Relaxed structures: HfTa2MoC4

Films of HfTa2MoC4 with (010) faces were cut to different thicknesses. Each has the bulk's composition, and bare surfaces. Indices refer to the conventional cell of the ordered crystal (C2/m). On the hexagonal axes of the simpler crystal in which Mo and Hf aren't told apart, (010) is of the type {11-20}. The in-plane lattice was held at the bulk's, and all atoms relaxed.

HfTa2MoC4 (C2/m), relaxed in PBEsol:
{"group": "C2/m", "cell": {"a": 10.426, "b": 3.142, "c": 5.465, "beta": 99.97}, "sites": [["C", "4i", 0.1265, 0, 0.88], ["C", "4i", 0.1287, 0.5, 0.3729], ["Hf", "2c", 0, 0, 0.5], ["Mo", "2b", 0, 0.5, 0], ["Ta", "4i", 0.249, 0, 0.2464]]}

The (010) surface of HfTa2MoC4 (C2/m), 4.7 Å film, relaxed in r2SCAN:
24
Lattice="5.508 0.0038 0 -1.8112 10.3308 0 0 0 16.1421" pbc="T T F"
C 1.735 1.289 6.468
C -0.101 3.828 6.524
C 3.798 6.506 6.524
C 1.961 9.045 6.468
Hf 1.848 5.167 6.554
Ta 3.659 2.599 6.669
Ta 0.038 7.736 6.669
Mo 0 0 6.751
Hf 2.754 0.002 8.071
C 4.586 1.327 8.071
Ta 0.893 2.578 8.071
C 2.732 3.902 8.071
Mo -0.906 5.165 8.071
C 0.965 6.432 8.071
Ta 2.804 7.756 8.071
C -0.889 9.007 8.071
Mo 0 0 9.391
Ta 3.659 2.599 9.473
Ta 0.038 7.736 9.473
C -0.101 3.828 9.618
Hf 1.848 5.167 9.588
C 3.798 6.506 9.618
C 1.735 1.289 9.674
C 1.961 9.045 9.674

The (010) surface of HfTa2MoC4 (C2/m), 4.7 Å film, relaxed in PBEsol:
24
Lattice="5.4655 0 0 -1.8043 10.2687 0 0 0 16.1421" pbc="T T F"
C 1.723 1.278 6.465
C -0.099 3.813 6.538
C 3.76 6.455 6.538
C 1.939 8.99 6.465
Hf 1.831 5.134 6.55
Ta 3.619 2.569 6.659
Ta 0.042 7.7 6.659
Mo 0 0 6.751
Hf 2.733 0 8.071
C 4.543 1.32 8.071
Ta 0.882 2.57 8.071
C 2.721 3.866 8.071
Mo -0.902 5.134 8.071
C 0.94 6.403 8.071
Ta 2.779 7.699 8.071
C -0.882 8.948 8.071
Mo 0 0 9.391
Ta 3.619 2.569 9.484
Ta 0.042 7.7 9.484
C -0.099 3.813 9.604
Hf 1.831 5.134 9.592
C 3.76 6.455 9.604
C 1.723 1.278 9.677
C 1.939 8.99 9.677

The (010) surface of HfTa2MoC4 (C2/m), 6.3 Å film, relaxed in r2SCAN:
32
Lattice="5.508 0.0038 0 -1.8112 10.3308 0 0 0 17.7131" pbc="T T F"
C 1.761 1.301 6.52
C -0.109 3.84 6.524
Hf 1.848 5.167 6.487
C 3.805 6.494 6.524
C 1.936 9.034 6.52
Ta 3.628 2.576 6.685
Ta 0.069 7.759 6.685
Mo 0 0 6.858
Ta 0.881 2.608 7.949
Mo -0.906 5.165 7.937
Ta 2.816 7.727 7.949
Hf 2.754 0.002 8.037
C 2.761 3.879 7.968
C 0.936 6.455 7.968
C 4.57 1.355 8.054
C -0.874 8.979 8.054
C 1.842 1.29 9.745
C 0.032 3.814 9.659
Hf 1.848 5.167 9.676
C 3.665 6.521 9.659
C 1.855 9.045 9.745
Mo 0 0 9.776
Ta 3.722 2.561 9.764
Ta -0.025 7.773 9.764
Mo -0.906 5.165 10.855
Ta 0.975 2.593 11.029
Ta 2.722 7.741 11.029
Hf 2.754 0.002 11.226
C 4.711 1.329 11.189
C 2.842 3.868 11.194
C 0.855 6.466 11.194
C -1.014 9.006 11.189

The (010) surface of HfTa2MoC4 (C2/m), 6.3 Å film, relaxed in PBEsol:
32
Lattice="5.4655 0 0 -1.8043 10.2687 0 0 0 17.7131" pbc="T T F"
C 1.736 1.285 6.508
C -0.11 3.821 6.527
Hf 1.831 5.134 6.511
C 3.772 6.448 6.527
C 1.925 8.984 6.508
Ta 3.61 2.554 6.693
Ta 0.051 7.714 6.693
Mo 0 0 6.846
Hf 2.733 0 8.039
Ta 0.883 2.59 7.973
C 2.745 3.852 7.997
Mo -0.902 5.134 7.974
C 0.917 6.416 7.997
Ta 2.778 7.679 7.973
C 4.545 1.331 8.069
C -0.884 8.937 8.069
C 0.018 3.803 9.644
C 3.643 6.466 9.644
Mo 0 0 9.74
C 1.819 1.282 9.716
Ta 3.68 2.544 9.74
Hf 1.831 5.134 9.674
Ta -0.019 7.724 9.74
C 1.842 8.987 9.716
Mo -0.902 5.134 10.867
Ta 0.954 2.58 11.02
Ta 2.708 7.689 11.02
Hf 2.733 0 11.202
C 4.674 1.313 11.186
C 2.827 3.849 11.205
C 0.834 6.419 11.205
C -1.013 8.955 11.186

The (010) surface of HfTa2MoC4 (C2/m), 7.9 Å film, relaxed in r2SCAN:
40
Lattice="5.508 0.0038 0 -1.8112 10.3308 0 0 0 19.2841" pbc="T T F"
C 1.778 1.303 6.471
C -0.077 3.837 6.534
Hf 1.848 5.167 6.519
C 3.774 6.498 6.534
C 1.918 9.032 6.471
Ta 3.616 2.559 6.658
Ta 0.081 7.775 6.658
Mo 0 0 6.774
Mo -0.906 5.165 7.804
Hf 2.754 0.002 8.026
C 4.584 1.33 8.033
Ta 0.893 2.571 7.979
C 2.772 3.863 8.023
C 0.924 6.471 8.023
Ta 2.804 7.763 7.979
C -0.888 9.005 8.033
Mo 0 0 9.642
C 1.798 1.326 9.642
Ta 3.71 2.628 9.642
C -0.022 3.834 9.642
Hf 1.848 5.167 9.642
C 3.719 6.501 9.642
Ta -0.013 7.707 9.642
C 1.899 9.009 9.642
Hf 2.754 0.002 11.258
C 4.584 1.33 11.251
Ta 0.893 2.571 11.306
C 2.772 3.863 11.261
C 0.924 6.471 11.261
Ta 2.804 7.763 11.306
C -0.888 9.005 11.251
Mo -0.906 5.165 11.48
Mo 0 0 12.51
Ta 3.616 2.559 12.626
Ta 0.081 7.775 12.626
C 1.778 1.303 12.813
C -0.077 3.837 12.75
Hf 1.848 5.167 12.765
C 3.774 6.498 12.75
C 1.918 9.032 12.813

The (010) surface of HfTa2MoC4 (C2/m), 7.9 Å film, relaxed in PBEsol:
40
Lattice="5.4655 0 0 -1.8043 10.2687 0 0 0 19.2841" pbc="T T F"
C 1.751 1.285 6.475
C -0.084 3.814 6.54
Hf 1.831 5.134 6.539
C 3.745 6.455 6.54
C 1.91 8.984 6.475
Ta 3.599 2.54 6.674
Ta 0.062 7.729 6.674
Mo 0 0 6.79
Mo -0.902 5.134 7.865
Hf 2.733 0 8.033
Ta 0.889 2.565 7.995
C 2.75 3.84 8.035
C 0.911 6.429 8.035
Ta 2.772 7.704 7.995
C 4.555 1.311 8.056
C -0.894 8.958 8.056
Mo 0 0 9.642
C 1.78 1.315 9.642
Ta 3.665 2.597 9.642
C -0.032 3.83 9.642
Hf 1.831 5.134 9.642
C 3.693 6.439 9.642
Ta -0.004 7.672 9.642
C 1.881 8.953 9.642
C 4.555 1.311 11.228
C 2.75 3.84 11.249
C 0.911 6.429 11.249
C -0.894 8.958 11.228
Hf 2.733 0 11.251
Ta 0.889 2.565 11.289
Ta 2.772 7.704 11.289
Mo -0.902 5.134 11.419
Mo 0 0 12.495
Ta 3.599 2.54 12.61
Ta 0.062 7.729 12.61
C -0.084 3.814 12.744
Hf 1.831 5.134 12.745
C 3.745 6.455 12.744
C 1.751 1.285 12.809
C 1.91 8.984 12.809
